Monoclinic Nb2Co3Pd from first principles

This crystal was built from NbPd2 (Immm) by replacing 75% of the Pd by Co in an ordered pattern.

Method
Structure relaxed by PBEsol in a DFT program. Relaxed separately: the machine-learned potential PET-OMat-S.

Computing times, on virtual CPUs of a shared AMD EPYC server
Method | k-points | One run
PBEsol | 9×8×9 | 3 min on 1 CPU
PET-OMat-S | n/a | under 1 s on 1 CPU
One run is the wall time to compute the 6-atom cell from scratch, at fixed geometry with those k-points, plus any analysis of its bands, orbitals and charges, which differs between methods.

A machine-learned potential finds that this structure, once disturbed, distorts and gains at least 96 meV per atom. The density of states is a broadened average over interpolated bands, and can be 20% or more from the value at the Fermi level itself. Bulk Nb2Co3Pd was computed with parallel spins. At its relaxed geometry under PBEsol, one antiparallel start ends within 15 meV per magnetic atom, so the true order is left open.

Properties
Property | Method and value
Formation energy (eV/atom) | PBEsol gives −0.072, PET-OMat-S gives −0.048
Spin moment per atom (μB) | PBEsol gives 0.35
Volume per atom (Å³) | PBEsol gives 13.28, PET-OMat-S gives 13.96
Bulk modulus (GPa) | PBEsol gives 213
Density of states within 0.4 eV of E_F (states/eV per atom) | PBEsol gives 1.25
Shear modulus (GPa) | PBEsol gives 64
Debye temperature from elasticity (K) | PBEsol gives 363

It has no band gap in PBEsol, and the states at the Fermi level are mainly Co d and Nb d. r2SCAN in a DFT program has no result, as it relaxes the crystal to another structure.

Stability
At 0 K, PBEsol finds no imaginary vibration at the zone centre, though PET-OMat-S finds almost no stiffness against one strain.

Structure
The crystal is monoclinic (C2). Its primitive cell in extended XYZ format, in Å:
6
Lattice="2.7287 3.6104 0 -2.7231 3.6062 0 -1.3643 -1.8052 4.0506" pbc="T T T"
Nb 1.364 1.805 3.981
Nb -1.362 1.803 4.047
Co 0.003 3.608 2.671
Co 0 0 2.676
Co 1.364 1.805 1.414
Pd -1.362 1.803 1.412